Relaxed structures: HfTiGeSi3

Films of HfTiGeSi3 with (100) faces were cut to different thicknesses. Each has the bulk's composition, and bare surfaces. Indices refer to the conventional cell of the ordered crystal (C2). The in-plane lattice was held at the bulk's, and all atoms relaxed.

The (100) surface of HfTiGeSi3 (C2), 4.3 Å film, relaxed in PBEsol (VASP):
12
Lattice="8.4386 0 0 0 5.0318 0 0 0 15.1509" pbc="T T F"
Ge 7.873 3.565 6.306
Si 6.074 1.623 6.354
Si 2.598 1.295 6.45
Si 4.49 4.845 6.491
Ti 2.057 3.747 6.728
Hf 0.115 1.003 7.087
Hf 4.334 2.627 8.063
Ti 6.276 4.915 8.423
Si 6.817 2.335 8.7
Si 0.27 3.817 8.66
Ge 3.653 0.065 8.845
Si 1.855 2.007 8.796

The (100) surface of HfTiGeSi3 (C2), 6.5 Å film, relaxed in PBEsol (VASP):
18
Lattice="8.4386 0 0 0 5.0318 0 0 0 17.3018" pbc="T T F"
Hf 0.088 1.212 6.476
Si 2.789 1.21 6.457
Ge 7.719 3.742 6.456
Si 5.791 1.482 6.622
Ti 2.11 3.697 6.617
Si 4.762 4.182 6.635
Si 1.338 2.42 8.651
Hf 4.198 2.42 8.651
Si 7.131 2.42 8.651
Si 0.727 4.936 8.651
Ge 3.338 4.936 8.651
Ti 6.368 4.936 8.651
Si 4.762 0.658 10.667
Ti 2.11 1.143 10.685
Si 5.791 3.358 10.68
Ge 7.719 1.098 10.846
Hf 0.088 3.628 10.826
Si 2.789 3.631 10.845

The (100) surface of HfTiGeSi3 (C2), 8.6 Å film, relaxed in PBEsol (VASP):
24
Lattice="8.4386 0 0 0 5.0318 0 0 0 19.4527" pbc="T T F"
Hf 0.095 1.192 6.526
Si 2.726 1.213 6.506
Si 5.85 1.483 6.472
Ge 7.847 3.733 6.488
Si 4.593 4.447 6.631
Ti 2.115 3.697 6.688
Hf 4.266 2.452 8.488
Si 7.091 2.452 8.547
Ti 6.339 4.931 8.576
Si 1.36 2.326 8.713
Si 0.757 4.838 8.693
Ge 3.374 4.965 8.802
Ge 7.593 1.085 10.651
Si 5.579 3.724 10.739
Si 4.977 1.212 10.759
Ti 2.12 1.119 10.877
Si 2.871 3.598 10.906
Hf 0.047 3.598 10.964
Si 0.374 1.603 12.822
Ti 6.334 2.353 12.765
Si 6.945 4.837 12.947
Hf 4.314 4.858 12.927
Ge 3.628 2.317 12.965
Si 1.631 4.567 12.98
